Relaxed structures: NiRh2Al3

One point defect at a time was put into NiRh2Al3: Al vacancy (8-fold site); Rh vacancy; Ni-on-Rh antisite. The perfect cell has 36 atoms. Its lattice was held, and the atoms relaxed.

NiRh2Al3 (P-3m1), relaxed in r2SCAN (VASP):
{"group": "P-3m1", "cell": {"a": 4.167, "c": 5.118}, "sites": [["Al", "1b", 0, 0, 0.5], ["Al", "2d", "1/3", "2/3", 0.8384], ["Ni", "1a", 0, 0, 0], ["Rh", "2d", "1/3", "2/3", 0.3307]]}

NiRh2Al3 (P-3m1), relaxed in PBEsol (VASP):
{"group": "P-3m1", "cell": {"a": 4.162, "c": 5.11}, "sites": [["Al", "1b", 0, 0, 0.5], ["Al", "2d", "1/3", "2/3", 0.8386], ["Ni", "1a", 0, 0, 0], ["Rh", "2d", "1/3", "2/3", 0.3314]]}

A neutral Al vacancy (8-fold site) in NiRh2Al3 (P-3m1), 36-atom cell, relaxed in r2SCAN (VASP):
{"group": "P-31m", "cell": {"a": 7.217, "c": 10.235}, "sites": [["Al", "1b", 0, 0, 0.5], ["Al", "2c", "1/3", "2/3", 0], ["Al", "2d", "1/3", "2/3", 0.5], ["Al", "6k", 0, 0.3328, 0.67], ["Al", "6k", 0, 0.3334, 0.1655], ["Ni", "2e", 0, 0, 0.2497], ["Ni", "4h", "1/3", "2/3", 0.2502], ["Rh", "6k", 0, 0.3325, 0.914], ["Rh", "6k", 0, 0.3336, 0.415]]}

A neutral Al vacancy (8-fold site) in NiRh2Al3 (P-3m1), 36-atom cell, relaxed in PBEsol (VASP):
{"group": "P-31m", "cell": {"a": 7.209, "c": 10.221}, "sites": [["Al", "1b", 0, 0, 0.5], ["Al", "2c", "1/3", "2/3", 0], ["Al", "2d", "1/3", "2/3", 0.5], ["Al", "6k", 0, 0.3328, 0.6701], ["Al", "6k", 0, 0.3328, 0.1654], ["Ni", "2e", 0, 0, 0.2492], ["Ni", "4h", "1/3", "2/3", 0.2501], ["Rh", "6k", 0, 0.3325, 0.9145], ["Rh", "6k", 0, 0.3336, 0.4153]]}

A neutral Rh vacancy in NiRh2Al3 (P-3m1), 36-atom cell, relaxed in r2SCAN (VASP):
{"group": "P31m", "cell": {"a": 7.217, "c": 10.235}, "sites": [["Al", "1a", 0, 0, 0.2385], ["Al", "1a", 0, 0, 0.756], ["Al", "2b", "1/3", "2/3", 0.2471], ["Al", "2b", "1/3", "2/3", 0.748], ["Al", "3c", 0, 0.3219, 0.9205], ["Al", "3c", 0, 0.3342, 0.4164], ["Al", "3c", 0, 0.6665, 0.5853], ["Al", "3c", 0, 0.6754, 0.0827], ["Ni", "3c", 0, 0.3288, 0.6677], ["Ni", "3c", 0, 0.3387, 0.168], ["Rh", "1a", 0, 0, 0.5017], ["Rh", "2b", "1/3", "2/3", 0.0016], ["Rh", "2b", "1/3", "2/3", 0.501], ["Rh", "3c", 0, 0.6616, 0.831], ["Rh", "3c", 0, 0.6693, 0.3308]]}

A neutral Rh vacancy in NiRh2Al3 (P-3m1), 36-atom cell, relaxed in PBEsol (VASP):
{"group": "P31m", "cell": {"a": 7.209, "c": 10.221}, "sites": [["Al", "1a", 0, 0, 0.2381], ["Al", "1a", 0, 0, 0.7563], ["Al", "2b", "1/3", "2/3", 0.247], ["Al", "2b", "1/3", "2/3", 0.7479], ["Al", "3c", 0, 0.3212, 0.9208], ["Al", "3c", 0, 0.3342, 0.4164], ["Al", "3c", 0, 0.6665, 0.5853], ["Al", "3c", 0, 0.6758, 0.0827], ["Ni", "3c", 0, 0.3287, 0.6678], ["Ni", "3c", 0, 0.3392, 0.168], ["Rh", "1a", 0, 0, 0.5013], ["Rh", "2b", "1/3", "2/3", 0.0012], ["Rh", "2b", "1/3", "2/3", 0.5007], ["Rh", "3c", 0, 0.6611, 0.8312], ["Rh", "3c", 0, 0.6694, 0.3311]]}

A neutral Ni-on-Rh antisite in NiRh2Al3 (P-3m1), 36-atom cell, relaxed in r2SCAN (VASP):
{"group": "P31m", "cell": {"a": 7.217, "c": 10.235}, "sites": [["Al", "1a", 0, 0, 0.2407], ["Al", "1a", 0, 0, 0.7507], ["Al", "2b", "1/3", "2/3", 0.2473], ["Al", "2b", "1/3", "2/3", 0.7486], ["Al", "3c", 0, 0.3286, 0.9193], ["Al", "3c", 0, 0.3338, 0.416], ["Al", "3c", 0, 0.667, 0.5857], ["Al", "3c", 0, 0.6736, 0.0845], ["Ni", "1a", 0, 0, 0.9959], ["Ni", "3c", 0, 0.3318, 0.6668], ["Ni", "3c", 0, 0.3366, 0.1674], ["Rh", "1a", 0, 0, 0.5022], ["Rh", "2b", "1/3", "2/3", 0.0014], ["Rh", "2b", "1/3", "2/3", 0.5022], ["Rh", "3c", 0, 0.6652, 0.8319], ["Rh", "3c", 0, 0.669, 0.3322]]}

A neutral Ni-on-Rh antisite in NiRh2Al3 (P-3m1), 36-atom cell, relaxed in PBEsol (VASP):
{"group": "P31m", "cell": {"a": 7.209, "c": 10.221}, "sites": [["Al", "1a", 0, 0, 0.2406], ["Al", "1a", 0, 0, 0.7503], ["Al", "2b", "1/3", "2/3", 0.2473], ["Al", "2b", "1/3", "2/3", 0.7484], ["Al", "3c", 0, 0.3288, 0.9192], ["Al", "3c", 0, 0.3339, 0.4161], ["Al", "3c", 0, 0.6669, 0.5859], ["Al", "3c", 0, 0.6735, 0.0846], ["Ni", "1a", 0, 0, 0.9955], ["Ni", "3c", 0, 0.3317, 0.6668], ["Ni", "3c", 0, 0.3369, 0.1675], ["Rh", "1a", 0, 0, 0.5017], ["Rh", "2b", "1/3", "2/3", 0.0011], ["Rh", "2b", "1/3", "2/3", 0.5018], ["Rh", "3c", 0, 0.6652, 0.8322], ["Rh", "3c", 0, 0.6691, 0.3325]]}
